Relaxed structures: BeZnSn2As4

In BeZnSn2As4, every Zn atom was replaced by Cu or Hg. Each began in the structure of BeZnSn2As4, and the atoms and the lattice relaxed within its symmetry.

BeZnSn2As4 (I-42m), relaxed in ωB97X (VASP):
{"group": "I-42m", "cell": {"a": 5.77, "c": 11.424}, "sites": [["As", "8i", 0.2362, 0.2362, 0.8903], ["Be", "2a", 0, 0, 0], ["Sn", "4d", 0, 0.5, 0.25], ["Zn", "2b", 0, 0, 0.5]]}

BeZnSn2As4 (I-42m), relaxed in HSE06 (our DFT code):
{"group": "I-42m", "cell": {"a": 5.784, "c": 11.36}, "sites": [["As", "8i", 0.235, 0.235, 0.8927], ["Be", "2a", 0, 0, 0], ["Sn", "4d", 0, 0.5, 0.25], ["Zn", "2b", 0, 0, 0.5]]}

BeCuSn2As4 (I-42m), relaxed in PBEsol (our DFT code):
{"group": "I-42m", "cell": {"a": 5.713, "c": 11.122}, "sites": [["As", "8i", 0.2421, 0.2421, 0.8998], ["Be", "2a", 0, 0, 0], ["Cu", "2b", 0, 0, 0.5], ["Sn", "4d", 0, 0.5, 0.25]]}

BeCuSn2As4 (I-42m), relaxed in HSE06 (our DFT code):
{"group": "I-42m", "cell": {"a": 5.771, "c": 11.061}, "sites": [["As", "8i", 0.2397, 0.2397, 0.8981], ["Be", "2a", 0, 0, 0], ["Cu", "2b", 0, 0, 0.5], ["Sn", "4d", 0, 0.5, 0.25]]}

BeHgSn2As4 (I-42m), relaxed in PBEsol (our DFT code):
{"group": "I-42m", "cell": {"a": 5.872, "c": 11.458}, "sites": [["As", "8i", 0.2235, 0.2235, 0.8898], ["Be", "2a", 0, 0, 0], ["Hg", "2b", 0, 0, 0.5], ["Sn", "4d", 0, 0.5, 0.25]]}

BeHgSn2As4 (I-42m), relaxed in ωB97X (VASP):
{"group": "I-42m", "cell": {"a": 5.871, "c": 11.583}, "sites": [["As", "8i", 0.2246, 0.2246, 0.8856], ["Be", "2a", 0, 0, 0], ["Hg", "2b", 0, 0, 0.5], ["Sn", "4d", 0, 0.5, 0.25]]}

BeHgSn2As4 (I-42m), relaxed in HSE06 (our DFT code):
{"group": "I-42m", "cell": {"a": 5.883, "c": 11.527}, "sites": [["As", "8i", 0.2237, 0.2237, 0.888], ["Be", "2a", 0, 0, 0], ["Hg", "2b", 0, 0, 0.5], ["Sn", "4d", 0, 0.5, 0.25]]}
